Relaxed structures: PdIn

In PdIn, one In atom in 16 was replaced by Mg or Al. All runs used one cell of 32 atoms, in which the atoms and the lattice relaxed.

PdIn (Pm-3m), relaxed in vdW-DF2 (VASP):
{"group": "Pm-3m", "cell": {"a": 3.438}, "sites": [["In", "1b", 0.5, 0.5, 0.5], ["Pd", "1a", 0, 0, 0]]}

Mg substituting for In in PdIn (Pm-3m), 1 in 16, relaxed in r2SCAN (VASP):
{"group": "Fm-3m", "cell": {"a": 13.06}, "sites": [["In", "4a", 0, 0, 0], ["In", "8c", 0.25, 0.25, 0.25], ["In", "24d", 0, 0.25, 0.25], ["In", "24e", 0, 0, 0.253], ["Mg", "4b", 0, 0, 0.5], ["Pd", "32f", 0.1246, 0.1246, 0.1246], ["Pd", "32f", 0.1252, 0.1252, 0.3748]]}

Mg substituting for In in PdIn (Pm-3m), 1 in 16, relaxed in PBEsol (VASP):
{"group": "Fm-3m", "cell": {"a": 12.969}, "sites": [["In", "4a", 0, 0, 0], ["In", "8c", 0.25, 0.25, 0.25], ["In", "24d", 0, 0.25, 0.25], ["In", "24e", 0, 0, 0.253], ["Mg", "4b", 0, 0, 0.5], ["Pd", "32f", 0.1245, 0.1245, 0.1245], ["Pd", "32f", 0.1255, 0.1255, 0.3745]]}

Mg substituting for In in PdIn (Pm-3m), 1 in 16, relaxed in vdW-DF2 (VASP):
{"group": "Fm-3m", "cell": {"a": 13.704}, "sites": [["In", "4a", 0, 0, 0], ["In", "8c", 0.25, 0.25, 0.25], ["In", "24d", 0, 0.25, 0.25], ["In", "24e", 0, 0, 0.252], ["Mg", "4b", 0, 0, 0.5], ["Pd", "32f", 0.1216, 0.1216, 0.3784], ["Pd", "32f", 0.1245, 0.1245, 0.1245]]}

Al substituting for In in PdIn (Pm-3m), 1 in 16, relaxed in r2SCAN (VASP):
{"group": "Fm-3m", "cell": {"a": 13.046}, "sites": [["Al", "4b", 0, 0, 0.5], ["In", "4a", 0, 0, 0], ["In", "8c", 0.25, 0.25, 0.25], ["In", "24d", 0, 0.25, 0.25], ["In", "24e", 0, 0, 0.2493], ["Pd", "32f", 0.1193, 0.1193, 0.3807], ["Pd", "32f", 0.1256, 0.1256, 0.1256]]}

Al substituting for In in PdIn (Pm-3m), 1 in 16, relaxed in PBEsol (VASP):
{"group": "Fm-3m", "cell": {"a": 12.953}, "sites": [["Al", "4b", 0, 0, 0.5], ["In", "4a", 0, 0, 0], ["In", "8c", 0.25, 0.25, 0.25], ["In", "24d", 0, 0.25, 0.25], ["In", "24e", 0, 0, 0.2491], ["Pd", "32f", 0.1196, 0.1196, 0.3804], ["Pd", "32f", 0.1256, 0.1256, 0.1256]]}

Al substituting for In in PdIn (Pm-3m), 1 in 16, relaxed in vdW-DF2 (VASP):
{"group": "Fm-3m", "cell": {"a": 13.714}, "sites": [["Al", "4b", 0, 0, 0.5], ["In", "4a", 0, 0, 0], ["In", "8c", 0.25, 0.25, 0.25], ["In", "24d", 0, 0.25, 0.25], ["In", "24e", 0, 0, 0.2472], ["Pd", "32f", 0.1147, 0.1147, 0.3853], ["Pd", "32f", 0.1255, 0.1255, 0.1255]]}
